Relaxed structures: Ba2YNbO6

Films of Ba2YNbO6 with (110) faces were cut to different thicknesses. Each has the bulk's composition, and bare surfaces. The in-plane lattice was held at the bulk's, and all atoms relaxed.

The (110) surface of Ba2YNbO6 (Fm-3m), 6.0 Å film, relaxed in PBEsol:
20
Lattice="8.409 0 0 0 5.9461 0 0 0 18.7928" pbc="T T F"
O 0 1.448 6.861
O 0 4.498 6.861
Nb 0 2.973 7.869
Y 4.205 2.973 7.874
O 2.029 2.973 8.037
O 6.38 2.973 8.037
Ba 1.857 0 8.064
Ba 6.552 0 8.064
O 4.205 1.372 9.163
O 4.205 4.574 9.163
O 0 1.601 9.63
O 0 4.345 9.63
Ba 2.348 2.973 10.729
Ba 6.061 2.973 10.729
O 2.175 0 10.756
O 6.234 0 10.756
Y 0 0 10.919
Nb 4.205 0 10.924
O 4.205 1.525 11.932
O 4.205 4.421 11.932

The (110) surface of Ba2YNbO6 (Fm-3m), 8.9 Å film, relaxed in PBEsol:
30
Lattice="8.409 0 0 0 5.9461 0 0 0 21.7708" pbc="T T F"
O 0 1.443 6.659
O 0 4.504 6.659
Nb 0 2.973 7.678
Ba 1.763 0 7.917
Ba 6.646 0 7.917
O 2.056 2.973 7.889
O 6.353 2.973 7.889
Y 4.205 2.973 8.131
O 0 1.571 9.348
O 0 4.376 9.348
O 4.205 1.378 9.443
O 4.205 4.568 9.443
Y 0 0 10.885
O 2.238 0 10.885
Nb 4.205 0 10.885
O 6.171 0 10.885
Ba 1.869 2.973 10.885
Ba 6.54 2.973 10.885
O 4.205 1.378 12.327
O 4.205 4.568 12.327
O 0 1.571 12.422
O 0 4.376 12.422
Y 4.205 2.973 13.64
Ba 1.763 0 13.853
Ba 6.646 0 13.853
O 2.056 2.973 13.882
O 6.353 2.973 13.882
Nb 0 2.973 14.093
O 0 1.443 15.111
O 0 4.504 15.111

The (110) surface of Ba2YNbO6 (Fm-3m), 11.9 Å film, relaxed in PBEsol:
40
Lattice="8.409 0 0 0 5.9461 0 0 0 24.7488" pbc="T T F"
O 0 1.448 6.749
O 0 4.498 6.749
Nb 0 2.973 7.766
Ba 1.781 0 8.016
Ba 6.628 0 8.016
O 2.038 2.973 7.987
Y 4.205 2.973 8.015
O 6.371 2.973 7.987
O 4.205 1.355 9.294
O 4.205 4.591 9.294
O 0 1.58 9.475
O 0 4.366 9.475
O 2.224 0 10.826
Nb 4.205 0 10.838
O 6.185 0 10.826
Ba 2 2.973 10.794
Ba 6.409 2.973 10.794
Y 0 0 10.989
O 4.205 1.436 12.137
O 4.205 4.51 12.137
O 0 1.537 12.612
O 0 4.409 12.612
Y 4.205 2.973 13.76
Nb 0 2.973 13.91
O 1.981 2.973 13.923
O 6.428 2.973 13.923
Ba 2.205 0 13.955
Ba 6.204 0 13.955
O 4.205 1.393 15.274
O 4.205 4.553 15.274
O 0 1.618 15.455
O 0 4.328 15.455
Y 0 0 16.734
Ba 2.424 2.973 16.733
Ba 5.985 2.973 16.733
O 2.166 0 16.762
O 6.243 0 16.762
Nb 4.205 0 16.983
O 4.205 1.525 18
O 4.205 4.421 18
